Tetragonal MgHg2N2 from first principles

MgHg2N2 was built from SrZn2N2 (P-3m1) by replacing Sr by Mg, then replacing Zn by Hg, then relaxing it anew from a structure of space group I4/mcm.

PBE: plane-wave DFT (VASP), gave the structure
PET-OMat-S: machine-learned potential, relaxed for itself
r2SCAN: meta-GGA DFT (Quantum ESPRESSO), at the PBE geometry

Computing times, on virtual CPUs of a shared server
Method | k-points | One run
PBE (VASP) | 6×6×6 | not given
r2SCAN (Quantum ESPRESSO) | 6×6×6 | 5.2 min on 12 CPUs
PET-OMat-S | n/a | under 1 s on 1 CPU
One run is the wall time to compute the 10-atom cell from scratch, at fixed geometry with those k-points, plus any analysis of its bands, orbitals and charges, which differs between methods.

The cell's proportions changed by 31% as it relaxed. A machine-learned potential finds that this structure, once disturbed, distorts and gains at least 835 meV per atom. The density of states is a broadened average over interpolated bands, and can be 20% or more from the value at the Fermi level itself.

The crystal is tetragonal (I4/mcm). Its primitive cell in POSCAR format:
MgHg2N2
1.0
-3.7002 3.7002 3.204
3.7002 -3.7002 3.204
3.7002 3.7002 -3.204
N Hg Mg
4 4 2
Direct
0.3654 0.8654 0.2308
0.6346 0.1346 0.7692
0.8654 0.6346 0.5
0.1346 0.3654 0.5
0.8361 0.3361 0.1721
0.1639 0.6639 0.8279
0.3361 0.1639 0.5
0.6639 0.8361 0.5
0.25 0.25 0
0.75 0.75 0

Property | Method and value
Formation energy (eV/atom) | PBE gives 1.230, PET-OMat-S gives 1.175
Volume per atom (Å³) | PBE gives 17.55, PET-OMat-S gives 17.69
Density of states at E_F (states/eV per atom) | PBE gives 0.75, r2SCAN gives 0.63
Highest phonon at Γ (cm⁻¹) | PBE gives 602, PET-OMat-S gives 624

It has no band gap in PBE.

At 0 K, PBE finds it unstable, with imaginary vibration at the zone centre (down to 160i cm⁻¹). In PBE another structure, of space group P-3m1, lies 594 meV/atom lower.